Relaxed structures: TlVC2

One point defect at a time was put into TlVC2: C vacancy (3-fold site); Tl vacancy; Tl interstitial. The perfect cell has 28 atoms. Its lattice was held, and the atoms relaxed.

A neutral C vacancy (3-fold site) in TlVC2 (R3m), 28-atom cell, spin-polarized, relaxed in PBE (VASP):
{"group": "R3", "cell": {"a": 9.199, "c": 16.972}, "sites": [["C", "3a", 0, 0, 0.41], ["C", "9b", 0.0394, 0.8061, 0.6132], ["C", "9b", 0.0496, 0.8158, 0.0696], ["C", "9b", 0.1435, 0.4325, 0.9462], ["C", "9b", 0.1542, 0.4413, 0.4115], ["Tl", "3a", 0, 0, 0.8294], ["Tl", "9b", 0.046, 0.8067, 0.4712], ["Tl", "9b", 0.1424, 0.4253, 0.8044], ["V", "3a", 0, 0, 0.3032], ["V", "9b", 0.0524, 0.7961, 0.9656], ["V", "9b", 0.1429, 0.4328, 0.3055]]}

A neutral Tl vacancy in TlVC2 (R3m), 28-atom cell, spin-polarized, relaxed in PBE (VASP):
{"group": "R3", "cell": {"a": 9.199, "c": 16.972}, "sites": [["C", "3a", 0, 0, 0.4106], ["C", "3a", 0, 0, 0.9642], ["C", "9b", 0.0488, 0.8064, 0.6112], ["C", "9b", 0.0538, 0.816, 0.0743], ["C", "9b", 0.1398, 0.4309, 0.948], ["C", "9b", 0.144, 0.4311, 0.405], ["Tl", "9b", 0.0553, 0.8072, 0.4719], ["Tl", "9b", 0.1418, 0.4159, 0.8077], ["V", "3a", 0, 0, 0.3039], ["V", "9b", 0.0512, 0.8108, 0.9691], ["V", "9b", 0.1477, 0.4329, 0.3009]]}

A neutral Tl interstitial in TlVC2 (R3m), 28-atom cell, relaxed in PBE (VASP):
29
Lattice="3.4769 4.0148 5.6574 -5.2154 1.0037 5.6574 1.7385 -5.0185 5.6574" pbc="T T T"
V 0.038 -1.913 3.554
V -3.118 0.198 4.293
C 1.745 1.074 5.289
C 0.026 -1.98 5.374
C -1.911 0.906 5.508
Tl 1.904 -2.964 6.06
Tl 0.037 0.027 6.39
Tl 1.816 3.059 6.403
Tl -3.617 -0.07 6.853
C 2.496 -2.606 8.438
C -1.939 -2.953 8.699
C 0.066 -0.16 8.698
C 3.513 0.232 8.709
C 1.75 2.902 8.754
C -1.378 3.091 8.756
Tl 0.603 -3.514 8.979
C -3.405 0.15 8.989
V -1.7 -0.985 9.135
V 1.926 -0.823 9.111
V 0.13 1.836 9.106
V -3.148 2.145 9.166
C 1.84 -1.008 10.938
C -1.488 -0.942 10.913
C 0.077 2.218 10.892
Tl -1.689 1.069 11.941
Tl 1.732 1.013 12.002
Tl 0.127 -2.001 12.097
V -0.11 0.068 14.722
C 0.197 -0.077 16.523
